Trigonal Nb7Ir from first principles

Nb7Ir was built from Nb7Pt (R-3m) by replacing Pt by Ir.

r2SCAN: meta-GGA DFT (our DFT code), gave the structure
HSE06: hybrid DFT (our DFT code), at the r2SCAN geometry
PBEsol: plane-wave DFT (our DFT code), relaxed for itself
SevenNet-l3i5: machine-learned potential, relaxed for itself

Computing times, on virtual CPUs of a shared AMD EPYC server
Method | k-points | One run
r2SCAN (our DFT code) | 5×5×5 | 59 s on 1 CPU
r2SCAN (GPAW) | 5×5×5 | not given
PBEsol (our DFT code) | 5×5×5 | 31 s on 1 CPU
r2SCAN (our DFT code, second run) | 5×5×5 | 38 s on 1 CPU
HSE06 (our DFT code) | 5×5×5 | 45 s on 8 CPUs
HSEsol (our DFT code) | 5×5×5 | 46 s on 8 CPUs
SevenNet-l3i5 | n/a | under 1 s on 1 CPU
One run is the wall time to compute the 16-atom cell from scratch, at fixed geometry with those k-points, plus any analysis of its bands, orbitals and charges, which differs between methods.

HSE06 tends to make a metal's bands too wide and its moments too large, so a GGA is often nearer to measurement. The density of states is a broadened average over interpolated bands, and can be 20% or more from the value at the Fermi level itself.

data_Nb7Ir
_symmetry_space_group_name_H-M 'R-3m'
_symmetry_Int_Tables_number 166
_cell_length_a 9.258
_cell_length_b 9.258
_cell_length_c 11.235
_cell_angle_alpha 90
_cell_angle_beta 90
_cell_angle_gamma 120
loop_
_atom_site_label
_atom_site_fract_x
_atom_site_fract_y
_atom_site_fract_z
Nb1 0 0 0.1263
Nb2 0.0064 0.5032 0.1245
Nb3 0.3337 0.1668 0.0419
Ir1 0 0 0.3678

At 0 K, PBEsol finds no imaginary vibration at the zone centre.

Property | r2SCAN | HSE06 | PBEsol | SevenNet-l3i5
Formation energy (eV/atom) | −0.226 | n/a | −0.202 | −0.150
Volume per atom (Å³) | 17.37 | n/a | 16.95 | 17.99
Bulk modulus (GPa) | n/a | n/a | 207 | 201
Density of states within 0.4 eV of E_F (states/eV per atom) | 0.80 | 0.68 | 0.81 | n/a
Shear modulus (GPa) | n/a | n/a | 76 | 29
Debye temperature from elasticity (K) | n/a | n/a | 353 | 224
Highest phonon at Γ (cm⁻¹) | n/a | n/a | 250 | 219

It has no band gap in r2SCAN, and the states at the Fermi level are mainly Nb d. It has none in HSE06 or HSEsol either.